Relaxed structures from a DFT study of interstitial B in SiO2 (P3221)

They can include metastable forms and reference structures, such as a clean host or a free molecule. Learned potentials proposed many of the starting structures, and made any amorphous part.

A periodic cell (BO48Si24, net moment 1 μB), relaxed in HSE06:
73
Lattice="-4.9196 -8.521 0 -9.8392 0 0 0 0 -10.8317" pbc="T T T"
Si -10.838 -1.974 -10.8
O -6.989 -6.325 -10.466
O -11.957 -6.112 -10.293
O -4.592 -1.91 -10.323
O -9.464 -1.679 -10.019
O -2.107 -2.567 -9.781
O -9.499 -6.84 -9.747
O -4.562 -6.751 -9.617
O -7.035 -2.543 -9.633
Si -3.559 -2.288 -9.152
Si -10.955 -6.569 -9.113
Si -6.103 -6.61 -9.132
Si -8.448 -2.256 -8.916
O -6.477 -7.99 -8.377
O -11.474 -7.925 -8.413
O -4.074 -3.611 -8.364
O -9.044 -3.629 -8.335
O -3.523 -1.084 -8.096
O -10.903 -5.424 -7.983
B -6.817 -5.27 -7.922
O -8.255 -1.228 -7.688
Si -2.612 -0.033 -7.301
Si -12.36 -8.457 -7.178
Si -10.012 -4.313 -7.244
O -6.432 -4.229 -7.219
Si -4.868 -3.812 -6.981
O -8.519 -7.473 -6.617
O -13.383 -7.335 -6.649
O -10.998 -3.205 -6.618
O -5.045 -2.434 -6.214
O -4.167 -4.9 -6.061
O -1.752 -0.705 -6.119
O -9.149 -4.96 -6.048
O -6.499 -0.31 -5.912
Si -8.597 -6.352 -5.452
Si -1.319 -2.099 -5.455
Si -3.642 -6.277 -5.438
Si -5.94 -1.617 -5.163
O -7.129 -6.152 -4.817
O -12.049 -6.011 -4.765
O -9.765 -1.883 -4.688
O -7.185 -2.448 -4.557
O -2.489 -2.577 -4.463
O -9.594 -6.803 -4.272
O -4.663 -6.836 -4.323
O -4.865 -1.314 -4.005
Si -6.118 -6.64 -3.661
Si -8.556 -2.301 -3.715
Si -11.025 -6.479 -3.612
Si -3.693 -2.283 -3.443
O -6.604 -8.036 -3.017
O -8.886 -3.714 -3.019
O -4.291 -3.715 -3.02
O -11.556 -7.815 -2.903
O -8.414 -1.176 -2.571
O -6.061 -5.539 -2.486
O -10.913 -5.294 -2.519
O -3.154 -1.523 -2.146
Si -9.853 -4.277 -1.855
Si -5.147 -4.392 -1.83
Si -7.54 -0.057 -1.82
Si -2.469 -0.132 -1.747
O -8.52 -7.62 -1.243
O -13.449 -7.526 -1.116
O -6.103 -3.29 -1.146
O -10.616 -3.055 -1.143
O -8.97 -5.047 -0.757
O -4.141 -4.992 -0.722
O -6.6 -0.746 -0.704
O -1.452 -0.545 -0.564
Si -8.511 -6.45 -0.13
Si -13.454 -6.344 -0.018
Si -6.089 -2.117 -0.038

A periodic cell (BO48Si24, charge -1), relaxed in DD-RSH-CAM:
73
Lattice="-4.9196 -8.521 0 -9.8392 0 0 0 0 -10.8317" pbc="T T T"
Si -6.091 -2.062 -10.824
Si -10.978 -2.019 -10.826
O -7.102 -6.194 -10.316
O -12.097 -6.087 -10.16
O -4.683 -1.855 -10.121
O -9.597 -1.77 -10.079
O -4.698 -6.974 -9.86
O -9.611 -6.743 -9.809
O -2.219 -2.514 -9.774
O -7.148 -2.463 -9.7
Si -6.124 -6.716 -9.146
Si -10.993 -6.449 -9.076
Si -3.615 -2.337 -9.033
Si -8.531 -2.167 -8.966
O -6.719 -8.077 -8.506
O -4.033 -3.716 -8.362
O -11.428 -7.758 -8.286
O -8.983 -3.474 -8.195
O -10.867 -5.225 -8.08
O -3.539 -1.267 -7.867
O -8.367 -0.979 -7.915
B -6.262 -5.466 -7.628
Si -2.672 -0.076 -7.261
Si -12.401 -8.388 -7.197
Si -10.023 -4.192 -7.211
Si -4.911 -4.159 -7.081
O -7.384 -5.645 -6.997
O -13.348 -7.262 -6.579
O -10.998 -3.078 -6.621
O -8.586 -7.616 -6.52
O -5.641 -2.839 -6.544
O -1.663 -0.628 -6.139
O -9.374 -4.92 -5.979
O -6.628 -0.511 -6.017
O -3.943 -4.771 -5.941
Si -8.402 -6.209 -5.679
Si -1.242 -1.997 -5.459
Si -13.397 -6.21 -5.363
Si -6.053 -1.853 -5.384
O -11.973 -6.122 -4.697
O -7.125 -6.06 -4.678
O -9.675 -1.8 -4.735
O -7.189 -2.511 -4.479
O -4.772 -1.597 -4.487
O -9.431 -6.732 -4.408
O -2.314 -2.474 -4.379
O -4.638 -6.709 -4.301
Si -10.795 -6.507 -3.684
Si -8.537 -2.204 -3.697
Si -6.074 -6.513 -3.62
Si -3.651 -2.227 -3.558
O -6.497 -7.877 -2.901
O -11.255 -7.834 -2.896
O -4.139 -3.593 -2.895
O -8.951 -3.501 -2.89
O -8.295 -1.013 -2.667
O -10.764 -5.325 -2.584
O -5.96 -5.389 -2.49
O -3.38 -1.196 -2.39
Si -12.281 -8.504 -1.892
Si -5.05 -4.301 -1.791
Si -9.889 -4.235 -1.842
Si -2.516 -0.013 -1.798
O -8.465 -7.474 -1.204
O -13.233 -7.415 -1.233
O -5.978 -3.221 -1.078
O -10.806 -3.144 -1.117
O -4.142 -4.999 -0.684
O -8.987 -4.945 -0.735
O -6.557 -0.731 -0.729
O -1.592 -0.644 -0.658
Si -13.478 -6.374 -0.056
Si -8.551 -6.334 -0.095

A periodic cell (BO48Si24, charge +2, atomic moments summing to 0.6 μB), relaxed in r2SCAN:
73
Lattice="-4.9196 -8.521 0 -9.8392 0 0 0 0 -10.8317" pbc="T T T"
O -4.524 -1.798 -10.181
O -7.215 -6.258 -10.106
O -12.147 -6.131 -10.071
O -9.746 -1.258 -9.999
O -4.708 -7.228 -9.826
O -9.676 -7.059 -9.784
O -2.092 -2.555 -9.742
O -7.076 -1.998 -9.654
Si -8.568 -2.571 -9.534
Si -6.095 -6.612 -9.07
B -9.679 -0.098 -9.058
Si -10.955 -6.44 -9.016
Si -3.53 -2.334 -9.039
O -6.198 -8.172 -8.411
O -3.984 -3.729 -8.396
O -10.575 -5.059 -8.311
O -8.702 -0.366 -8.174
O -8.932 -3.043 -8.056
O -5.777 -5.541 -7.972
O -11.424 -7.503 -7.923
O -3.388 -1.19 -7.903
Si -4.964 -4.313 -7.255
Si -9.857 -4.103 -7.25
Si -2.427 -0.148 -7.177
Si -12.545 -8.292 -7.1
O -8.12 -7.334 -6.753
O -6.012 -3.201 -6.797
O -10.983 -3.294 -6.442
O -8.869 -4.888 -6.26
O -13.466 -7.348 -6.206
O -6.879 -0.857 -6.214
O -4.138 -4.818 -5.983
O -1.579 -0.759 -5.984
Si -8.355 -6.229 -5.553
Si -6.183 -2.156 -5.578
Si -11.055 -2.182 -5.274
Si -3.581 -6.105 -5.188
O -6.922 -5.985 -4.862
O -4.756 -1.86 -4.865
O -11.905 -5.809 -4.742
O -9.64 -1.986 -4.558
O -9.43 -6.687 -4.436
O -7.128 -2.772 -4.438
O -2.333 -2.625 -4.213
O -4.52 -6.503 -3.938
Si -10.842 -6.414 -3.688
Si -6.089 -6.466 -3.561
Si -8.435 -2.418 -3.587
Si -3.806 -2.325 -3.636
O -11.381 -7.835 -3.15
O -6.643 -7.913 -3.084
O -8.775 -3.766 -2.779
O -4.332 -3.642 -2.848
O -3.692 -1.12 -2.559
O -8.187 -1.219 -2.537
O -10.781 -5.375 -2.439
O -6.253 -5.419 -2.332
Si -7.652 -8.501 -1.973
Si -7.299 -0.012 -1.976
Si -9.856 -4.273 -1.719
Si -5.249 -4.325 -1.706
O -13.243 -7.489 -1.264
O -8.546 -7.319 -1.342
O -10.655 -2.967 -1.163
O -6.113 -3.192 -0.951
O -6.279 -0.54 -0.841
O -1.851 -0.564 -0.726
O -4.356 -5.1 -0.559
O -9.152 -4.946 -0.429
Si -13.446 -6.434 -0.098
Si -1.243 -1.881 -0.083
Si -8.661 -6.421 -0.024
Si -5.974 -1.881 -0.021

A periodic cell (BO48Si24, atomic moments summing to 0.5 μB), relaxed in r2SCAN:
73
Lattice="-4.9196 -8.521 0 -9.8392 0 0 0 0 -10.8317" pbc="T T T"
Si -13.303 -6.218 -10.795
O -4.505 -2.078 -10.511
O -7.056 -6.153 -10.313
O -9.483 -1.848 -10.296
O -11.916 -5.925 -10.026
O -4.563 -6.813 -9.763
O -7.019 -2.58 -9.738
O -9.494 -6.81 -9.632
O -2.088 -2.526 -9.619
Si -3.639 -2.372 -9.159
Si -6.026 -6.554 -9.142
Si -8.483 -2.315 -9.113
Si -10.912 -6.516 -8.916
O -6.554 -7.891 -8.375
O -4.046 -3.759 -8.416
O -9.018 -3.675 -8.421
O -11.522 -7.887 -8.344
O -6.002 -5.37 -8.055
O -8.444 -1.177 -7.971
B -4.362 -1.021 -7.968
O -10.715 -5.495 -7.679
Si -5.079 -4.295 -7.302
Si -9.901 -4.198 -7.176
Si -7.563 -0.048 -7.24
O -3.981 -0.029 -7.229
Si -7.339 -8.094 -6.985
O -13.483 -7.465 -6.619
O -6.046 -3.187 -6.624
O -10.927 -3.077 -6.642
O -7.548 -6.709 -6.245
O -4.207 -4.949 -6.113
O -6.686 -0.685 -6.043
O -1.708 -0.639 -6.045
O -8.948 -4.552 -5.913
Si -3.773 -6.35 -5.456
Si -6.12 -2.075 -5.447
Si -1.175 -2.018 -5.425
Si -8.396 -5.869 -5.169
O -4.645 -1.88 -4.82
O -9.568 -1.75 -4.776
O -12.204 -6.143 -4.712
O -9.632 -6.705 -4.546
O -4.923 -6.831 -4.436
O -2.178 -2.577 -4.29
O -7.11 -2.543 -4.264
O -7.296 -5.573 -4.027
Si -11.011 -6.56 -3.716
Si -3.651 -2.391 -3.653
Si -8.548 -2.219 -3.614
Si -6.148 -6.556 -3.431
O -11.342 -7.971 -3.01
O -6.752 -7.995 -3.025
O -4.157 -3.793 -3.023
O -9.083 -3.557 -2.908
O -10.887 -5.425 -2.576
O -3.608 -1.295 -2.467
O -8.451 -1.028 -2.522
O -5.646 -5.79 -2.118
Si -10.006 -4.308 -1.827
Si -2.694 -0.135 -1.824
Si -7.399 -0.005 -1.847
Si -4.949 -4.394 -1.745
O -6.077 -3.341 -1.26
O -8.562 -7.534 -1.154
O -13.093 -7.303 -1.144
O -10.993 -3.242 -1.137
O -9.074 -4.996 -0.699
O -6.516 -0.766 -0.736
O -1.694 -0.718 -0.694
O -3.927 -4.789 -0.559
Si -6.044 -2.179 -0.133
Si -8.55 -6.366 -0.037
Si -10.986 -2.08 -0.016

A periodic cell (BO48Si24, net moment 1 μB), relaxed in DD-RSH-CAM:
73
Lattice="-4.9196 -8.521 0 -9.8392 0 0 0 0 -10.8317" pbc="T T T"
Si -10.863 -1.991 -10.793
O -7.048 -6.376 -10.447
O -12.019 -6.113 -10.232
O -4.663 -1.908 -10.247
O -9.543 -1.695 -9.959
O -9.563 -6.817 -9.813
O -2.177 -2.525 -9.824
O -4.623 -6.766 -9.671
O -7.118 -2.529 -9.7
Si -6.132 -6.63 -9.155
Si -10.963 -6.529 -9.113
Si -3.585 -2.26 -9.135
Si -8.47 -2.223 -8.915
O -6.492 -7.969 -8.358
O -11.445 -7.846 -8.36
O -9.024 -3.554 -8.254
O -4.047 -3.561 -8.321
O -3.506 -1.066 -8.094
O -10.844 -5.364 -8.038
B -6.789 -5.248 -7.964
O -8.205 -1.167 -7.754
O -6.385 -4.23 -7.277
Si -2.586 -0.053 -7.293
Si -12.316 -8.448 -7.174
Si -9.979 -4.307 -7.23
Si -4.849 -3.833 -6.978
O -8.448 -7.51 -6.564
O -13.33 -7.377 -6.584
O -10.965 -3.268 -6.534
O -1.714 -0.774 -6.176
O -9.125 -5.023 -6.095
O -4.16 -4.957 -6.123
O -5.053 -2.517 -6.149
O -6.452 -0.371 -5.96
Si -8.605 -6.379 -5.447
Si -3.659 -6.293 -5.432
Si -1.328 -2.126 -5.441
Si -5.953 -1.656 -5.169
O -7.19 -6.153 -4.754
O -12.111 -6.027 -4.707
O -7.235 -2.412 -4.59
O -9.815 -1.904 -4.636
O -2.538 -2.537 -4.493
O -4.723 -6.807 -4.366
O -9.655 -6.799 -4.326
O -4.916 -1.359 -3.998
Si -6.134 -6.61 -3.654
Si -8.566 -2.256 -3.716
Si -11.031 -6.444 -3.611
Si -3.71 -2.268 -3.455
O -6.591 -7.976 -2.972
O -4.262 -3.68 -2.97
O -8.855 -3.619 -2.949
O -11.518 -7.733 -2.827
O -8.371 -1.09 -2.651
O -10.855 -5.224 -2.596
O -6.024 -5.497 -2.522
O -3.142 -1.479 -2.214
Si -9.824 -4.259 -1.855
Si -5.111 -4.399 -1.827
Si -2.452 -0.131 -1.757
Si -7.5 -0.049 -1.827
O -8.498 -7.659 -1.222
O -13.393 -7.579 -1.058
O -6.037 -3.336 -1.089
O -10.588 -3.099 -1.076
O -8.96 -5.104 -0.827
O -4.126 -5.067 -0.768
O -6.583 -0.817 -0.774
O -1.445 -0.594 -0.609
Si -8.537 -6.477 -0.152
Si -13.466 -6.379 -0.014
Si -6.105 -2.141 -0.037

A periodic cell (BO48Si24, atomic moments summing to 0.5 μB), relaxed in r2SCAN:
73
Lattice="-4.9196 -8.521 0 -9.8392 0 0 0 0 -10.8317" pbc="T T T"
Si -6.059 -2.1 -10.787
O -10.293 -0.821 -10.827
Si -10.705 -2.391 -10.592
O -4.569 -1.779 -10.268
O -12.019 -5.913 -10.244
O -7.117 -5.926 -10.237
O -9.412 -2.932 -9.842
O -9.555 -6.652 -9.719
O -4.627 -6.64 -9.653
O -2.15 -2.464 -9.656
O -6.841 -2.738 -9.514
Si -6.116 -6.43 -9.063
Si -10.991 -6.336 -9.07
Si -3.614 -2.233 -9.045
Si -8.264 -2.579 -8.775
O -6.69 -7.804 -8.439
O -4.107 -3.616 -8.388
O -11.511 -7.655 -8.313
O -8.374 -1.085 -8.163
O -10.837 -5.088 -8.063
O -6.022 -5.345 -7.873
O -3.598 -1.077 -7.916
O -8.548 -3.67 -7.623
Si -12.484 -8.479 -7.329
Si -7.62 -8.422 -7.27
Si -5.028 -4.255 -7.225
Si -9.979 -4.183 -7.048
O -13.542 -7.476 -6.641
O -8.586 -7.291 -6.634
O -10.914 -2.936 -6.637
O -5.918 -3.112 -6.531
O -6.66 -0.632 -6.172
O -4.058 -4.933 -6.119
O -1.774 -0.489 -6.085
O -9.584 -5.016 -5.74
Si -3.696 -6.364 -5.463
Si -8.715 -6.309 -5.354
Si -6.114 -1.953 -5.434
Si -1.226 -1.858 -5.439
O -7.246 -5.855 -4.854
O -12.085 -6.321 -4.766
O -9.621 -1.589 -4.766
O -4.696 -1.632 -4.742
O -4.792 -6.754 -4.35
O -7.17 -2.434 -4.306
O -2.236 -2.44 -4.317
O -9.572 -6.992 -4.165
Si -6.245 -6.458 -3.733
Si -11.047 -6.679 -3.579
Si -8.621 -2.197 -3.649
Si -3.683 -2.227 -3.63
O -6.908 -7.844 -3.252
O -9.2 -3.601 -3.113
O -4.243 -3.642 -3.081
O -11.487 -8.025 -2.81
O -11.016 -5.425 -2.551
O -6.103 -5.409 -2.509
O -8.532 -1.171 -2.401
O -3.58 -1.206 -2.388
Si -7.595 -8.465 -1.908
Si -10.05 -4.293 -1.933
Si -5.143 -4.269 -1.891
Si -7.577 -0.078 -1.694
O -8.604 -7.43 -1.17
O -10.935 -3.173 -1.151
O -6.055 -3.127 -1.2
O -13.385 -7.381 -1.132
O -9.022 -4.919 -0.869
O -4.175 -4.872 -0.75
B -6.076 -8.491 -0.707
O -6.783 -0.744 -0.452
Si -8.555 -6.237 -0.084
Si -3.643 -6.206 -0.027
